Crystal record: ScAg2AsS4 (P2/m)

ScAg2AsS4 was built from ScAg2BiS4 (P2/m) by replacing Bi by As.

How was it computed?
The geometry is from r2SCAN (VASP, 450 eV cutoff) under symmetry constraints. Values from the hybrid HSE06 (VASP) and PBEsol (VASP) follow a separate relaxation.

Computing times, on virtual CPUs of a shared Intel Xeon server
Method | k-points | One run
r2SCAN (VASP) | 4×7×4 | not given
PBEsol (VASP) | 4×7×4 | not given
SCAN (GPAW) | 4×7×4 | 6.9 min on 4 CPUs
HSE06 (VASP) | 2×3×2 | not given
PBE0 (VASP) | 2×4×2 | not given
One run is the wall time to compute the 8-atom cell from scratch, at fixed geometry with those k-points, plus any analysis of its bands, orbitals and charges, which differs between methods. Semilocal runs correct the energies, forces and stresses of HSE06 (VASP) for a coarse k-mesh, and a single run's time leaves them out.

A machine-learned potential finds that this structure, once disturbed, distorts and gains at least 35 meV per atom. The formation energy's elemental references include the S8 molecule. Optical values are for the mean permittivity over polarisations, from direct transitions, broadened by 0.1 eV or more, and lack excitons, local fields and phonons. They have a k-mesh of their own (6×12×6), which can leave them a few per cent off. For HSE06 they come from its own bands, often on a coarser mesh. The onset of absorption is not the band gap. In tests on known crystals, it was typically 23% too low in PBEsol and 8% too low in r2SCAN, but 9% too high with the hybrid HSE06. The HSE06 k-mesh is coarse, which can put its gap about 0.1 eV off.

What does the calculation predict?
Property | Method and value
Band gap (eV) | r2SCAN gives 0.40, HSE06 gives 0.84, PBEsol gives 0.06
Formation energy (eV/atom) | r2SCAN gives −0.739, HSE06 gives −0.697, PBEsol gives −0.650
Volume per atom (Å³) | r2SCAN gives 19.18, HSE06 gives 19.22, PBEsol gives 18.35
Onset of strong absorption (10 per μm), in eV | r2SCAN gives 1.62, HSE06 gives 2.04, PBEsol gives 1.33
Reflectance at 589 nm (%) | r2SCAN gives 44.2, HSE06 gives 40.6, PBEsol gives 50.6

In r2SCAN the gap is indirect; the valence edge is mainly S p and Ag d; the conduction edge is mainly As p, Ag s and S s. PBE0 typically makes a semiconductor's gap 0.5 eV too wide. The hybrid PBE0 in the program VASP disagrees on the band gap, giving 1.46 eV.

What is known of its stability?
At 0 K, PBEsol finds a vibration that is very soft or unstable.

Where are the atoms?
The crystal is monoclinic (P2/m). Its primitive cell in extended XYZ format, in Å:
8
Lattice="6.6439 0 0.1594 0 3.7447 0 -2.3115 0 6.1113" pbc="T T T"
S 0.05 0 4.663
S 4.282 0 1.607
S 1.239 1.872 1.6
S 3.094 1.872 4.671
Sc 2.166 0 3.135
Ag 0 0 0
Ag -1.156 1.872 3.056
As 3.322 1.872 0.08